Pb2ZrO4 (I4/mmm)

This crystal was modelled from Ba2ZrO4 (I4/mmm) by replacing Ba by Pb.

Method
We optimised the atoms and lattice with plane-wave HSE06 in VASP, keeping the symmetry. For comparison we relaxed it with r2SCAN (VASP), the machine-learned potential SevenNet-l3i5 and MS1 (VASP).

Computing times, on virtual CPUs of a shared Intel Xeon server
Method | k-points | One run
HSE06 (VASP) | 4×4×4 | 8.1 min on 16 CPUs
r2SCAN (VASP) | 7×7×7 | 2.6 min on 1 CPU
MS1 (VASP) | 7×7×7 | 3.3 min on 1 CPU
LAK (VASP) | 7×7×7 | 3.2 min on 2 CPUs
DSH (VASP) | 4×4×4 | 5.8 min on 16 CPUs
SevenNet-l3i5 | n/a | under 1 s on 1 CPU
One run is the wall time to compute the 7-atom cell from scratch, at fixed geometry with those k-points, plus any analysis of its bands, orbitals and charges, which differs between methods. One run of DSH (VASP) leaves out the run for its permittivity. Semilocal runs correct the energies, forces and stresses of HSE06 (VASP) for a coarse k-mesh, and a single run's time leaves them out.

A machine-learned potential finds that this structure, once disturbed, distorts and gains at least 44 meV per atom. Spin-orbit coupling is left out of the properties listed below, though the crystal holds Pb. MS1 is a meta-GGA “made simple”, with one fitted parameter. MS1 typically makes a semiconductor's gap 0.6 eV too narrow. The HSE06 k-mesh is coarse, which can put its gap about 0.05 eV off.

Structure
{"space_group": "I4/mmm (No. 139)", "abc_angstrom": [4.141, 4.141, 12.781], "angles": [90, 90, 90], "sites": [["O", "4c", 0, 0.5, 0], ["O", "4e", 0, 0, 0.1658], ["Zr", "2a", 0, 0, 0], ["Pb", "4e", 0, 0, 0.3483]]}

Zr has 6 O at 2.07 to 2.12 Å.

Properties
Property | HSE06 | r2SCAN | SevenNet-l3i5 | MS1
Band gap (eV) | 2.81 | 2.24 | n/a | 2.05
Formation energy (eV/atom) | −2.031 | −2.217 | −1.950 | −2.018
Volume per atom (Å³) | 15.66 | 15.75 | 16.30 | 15.84
Harmonic-mean electron mass (m_e) | n/a | 0.406 | n/a | 0.395
Highest TO phonon at Γ (cm⁻¹) | n/a | n/a | 508 | n/a

In HSE06 the gap is nearly direct; the valence edge is mainly O p and Pb s; the conduction edge is mainly Pb p.

Stability
At 0 K, PBEsol in the program Quantum ESPRESSO finds it unstable, with imaginary vibration at the zone centre (down to 107i cm⁻¹).